Monoclinic V2Sb3O8 from first principles

The starting structure is that of Mn2Te3O8 (C2/c), with Mn replaced by V, and Te replaced by Sb.

Method
VASP relaxed the atoms and the lattice in PBE+U, with PBE PAW potentials (O, V_pv, Sb), a 520 eV cutoff, Gaussian smearing of 0.05 eV, U = 3.25 eV on V d and 5×5×2 k-points along the computed cell's own vectors. r2SCAN was run once at that geometry, with no U, from the same starting spins. The spins are collinear and spin–orbit coupling is left out, so no moment has an orbital part. An atom's moment is the part within a sphere round it, so the atoms' moments needn't add up to the cell's. In a test, such moments on V to Ni lay typically 0.2 to 0.4 μB from measured ordered moments. In a test, a search of spin orders like the one below ended with antiparallel spins for three in four known antiferromagnets, and with parallel ones for seven in eight ferromagnets.

Computing times, on virtual CPUs of a shared server
Method | k-points | Work | Runs | Total CPU time
PBE+U (VASP) | 5×5×2 | 1 cell of 26 atoms, relaxed | 15 | 15 h
r2SCAN (VASP) | 5×5×2 | 1 cell of 26 atoms, fixed geometry | 1 | 1.7 h
A total includes any relaxation, mostly from another method's geometry, and further runs for band edges, spin states, other properties or references, whose cells and meshes can differ.

A machine-learned potential finds that the relaxed structure, once disturbed, distorts and gains about 8 meV per atom or more. In a metal, r2SCAN tends to overstate moments. The PBE+U formation energy is against the pure elements, each relaxed by the same method but with no U on V. It includes the fitted corrections of Wang et al. (2021) that the Materials Project uses: −0.687 eV for each O and −1.700 eV for each V. In a test on known compounds, such values lay typically 0.05 eV per atom from measured enthalpies, and over 0.18 in one case of ten. It doesn't show whether the crystal is stable against other compounds.

Results
Property | Method and value
Net spin moment of the 26-atom cell | PBE+U gives 6.00 μB, r2SCAN gives 6.00 μB
Formation energy | PBE+U gives −2.030 eV/atom
Volume | PBE+U gives 14.09 Å³ per atom

In PBE+U the state given has parallel spins, and no gap or one of under 0.1 eV. Its spins started with sizes of 3 μB on V. The crystal was first relaxed from a start with parallel spins, and two other patterns of signs were then tried at that geometry. The first state is the one given. The nearest other had antiparallel spins that cancel, and lay 5 meV per atom of V above it. So small a difference leaves the true order open. The relaxation kept the symmetry of the atoms and their starting spins. Any distortions of under 0.02 Å were then averaged out.

Structure
The crystal is monoclinic, C2/c (No. 15), with a = 12.773 Å, b = 5.121 Å, c = 11.308 Å, β = 98.0°. These and the sites are of the conventional cell, and the computed one has 26 atoms.

Element | Site | Position | Spin moment in PBE+U (μB) | Spin moment in r2SCAN (μB)
O | 8f | 0.2014, 0.3588, 0.2039 | −0.07 | −0.07
O | 8f | 0.2648, 0.0025, 0.5237 | −0.03 | −0.03
O | 8f | 0.1141, 0.1651, 0.6266 | −0.03 | −0.02
O | 8f | 0.0917, 0.0317, 0.3569 | −0.02 | −0.01
V | 8f | 0.2375, 0.1945, 0.3537 | 1.55 | 1.50
Sb | 8f | 0.1217, 0.1855, 0.0392 | 0.00 | 0.01
Sb | 4e | 0, 0.2240, 3/4 | 0.01 | 0.02